Computed properties of Ni3ZnSi2 (P6/mmm)

The starting structure is a calculated one from the Alexandria database (agm005679366).

Structure relaxed by r2SCAN in our DFT code. Relaxed separately: PBEsol (our DFT code).

Computing times, on virtual CPUs of a shared AMD EPYC server
Method | k-points | One run
r2SCAN (our DFT code) | 9×9×10 | 30 s on 1 CPU
PBEsol (our DFT code) | 9×9×10 | 29 s on 1 CPU
MGGAC (VASP) | 9×9×10 | not given
rSCAN (GPAW) | 9×9×10 | not given
HSE06 (our DFT code) | 7×7×8 | 28 s on 4 CPUs
RPA@r2SCAN (VASP) | n/a | not given
PBEsol+DMFT (w2dynamics) | 14×12×12 | not given
One run is the wall time to compute the 6-atom cell from scratch, at fixed geometry with those k-points, plus any analysis of its bands, orbitals and charges, which differs between methods. The RPA's time for a cell covers about twenty starts of its program, on the primitive cell and several k-meshes, which count as one run. DMFT's k-points and times are for primitive cells, which can have fewer atoms, and one run covers its bands and all the iterations of its loop.

The properties listed below are for a state with no moment on Ni. The plasma energy is the unscreened one, from the bands' slopes on the Fermi surface, which was sampled on a fine grid of its own, and not on the k-mesh. It is not the plasmon's energy, which is shifted by transitions between bands. Among metals that have been measured, Drude fits to optical data mostly come within 10% of such values for simple and noble metals. They are up to about 40% lower for transition metals and their compounds, and lower still for strongly correlated ones. The mean over directions is a root mean square, and can be far from the value in any one direction: here the values in the basal plane and along c differ by a factor of up to 2.5. The resistivity is only the part that phonons cause in a perfect, ordered crystal, by the Boltzmann equation with harmonic phonons and no thermal expansion. In tests, half of 74 compounds measured 1.1 to 2 times r2SCAN's value, or 1.2 to 2.1 times PBEsol's, in part from their defects. A quarter measured more, carbides often several times as much, and a few about a third less than was computed. The mean over directions is the inverse of the mean conductivity, and is near a polycrystal's value.

Formation energy (eV/atom): r2SCAN gives −0.412, PBEsol gives −0.466
Volume per atom (Å³): r2SCAN gives 12.86, PBEsol gives 12.79
Resistivity from phonons at 300 K (mean over directions), in μΩ cm: r2SCAN gives 15.4, PBEsol gives 15.0
Drude plasma energy (mean over directions), in eV: r2SCAN gives 5.33, PBEsol gives 5.29

It has no band gap in r2SCAN, and the states at the Fermi level are mainly Ni d. It has none in HSE06 either. Dynamical mean-field theory (PBEsol+DMFT in w2dynamics; U = 8.5 eV and J = 0.93 eV on Ni d) describes the paramagnet at 600 K. Such results depend on U and J. The paramagnet is a Fermi liquid. It has a mass enhancement of 1.2 and no large unscreened d moment.

At 0 K, r2SCAN finds no imaginary vibration in a supercell of 216 atoms. The RPA's numerical error is about 5 meV per atom in a crystal with a clear gap and 15 in one without, or at times three times that, so it doesn't resolve smaller differences. Its formation energies count from magnetic elements whose own energies can be 0.1 to 0.2 eV per atom off. In RPA@r2SCAN (VASP), at the r2SCAN geometry, this crystal's formation energy from the elements is −0.341 eV/atom.

The crystal is hexagonal (P6/mmm). Its primitive cell in JSON:
{"lattice_angstrom": [[4.9185, 0.0, 0.0], [-2.4593, 4.2596, 0.0], [0.0, 0.0, 3.682]], "species": ["Si", "Si", "Ni", "Ni", "Ni", "Zn"], "fractional": [[0.3333, 0.6667, 0.5], [0.6667, 0.3333, 0.5], [0.5, 0.0, 0.0], [0.5, 0.5, 0.0], [0.0, 0.5, 0.0], [0.0, 0.0, 0.0]]}